Monoclinic LaAuO3 from first principles

The starting structure is a calculated one from the Alexandria database (agm002363962).

HSE06: hybrid DFT, gave the structure
r2SCAN: meta-GGA DFT, relaxed for itself
SevenNet-l3i5: machine-learned potential, relaxed for itself
r2SCAN+rVV10: meta-GGA DFT, relaxed for itself

Computing times, on virtual CPUs of a shared AMD EPYC server
Method | k-points | One run
HSE06 | 6×4×4 | 87 s on 2 CPUs
r2SCAN | 6×4×4 | 58 s on 1 CPU
r2SCAN+rVV10 | 6×4×4 | 41 s on 1 CPU
HSEsol | 4×2×2 | 59 s on 1 CPU
SevenNet-l3i5 | n/a | under 1 s on 1 CPU
One run is the wall time to compute the 10-atom cell from scratch, at fixed geometry with those k-points, plus any analysis of its bands, orbitals and charges, which differs between methods.

data_LaAuO3
_symmetry_space_group_name_H-M 'P21/m'
_symmetry_Int_Tables_number 11
_cell_length_a 3.98
_cell_length_b 6.586
_cell_length_c 6.182
_cell_angle_alpha 90
_cell_angle_beta 104.22
_cell_angle_gamma 90
loop_
_atom_site_label
_atom_site_fract_x
_atom_site_fract_y
_atom_site_fract_z
O1 0.7222 0.75 0.0079
O2 0.1864 0.5272 0.3278
La1 0.2888 0.25 0.5886
Au1 0 0 0

La has 7 O at 2.40 to 2.54 Å; Au has 4 O at 1.99 Å.

Property | Method and value
Band gap (eV) | HSE06 gives 3.40, r2SCAN gives 2.05, r2SCAN+rVV10 gives 2.05
Formation energy (eV/atom) | HSE06 gives −1.898, r2SCAN gives −2.066, SevenNet-l3i5 gives −1.878, r2SCAN+rVV10 gives −2.095
Volume per atom (Å³) | HSE06 gives 15.71, r2SCAN gives 15.77, SevenNet-l3i5 gives 16.26, r2SCAN+rVV10 gives 15.54
Bulk modulus (GPa) | SevenNet-l3i5 gives 92
Harmonic-mean hole mass (m_e) | r2SCAN gives 1.89, r2SCAN+rVV10 gives 1.86
Shear modulus (GPa) | SevenNet-l3i5 gives 29
Debye temperature from elasticity (K) | SevenNet-l3i5 gives 255
Highest TO phonon at Γ (cm⁻¹) | SevenNet-l3i5 gives 558

In HSE06 the gap is indirect.

At 0 K, PBEsol in a DFT program finds no imaginary vibration at the zone centre.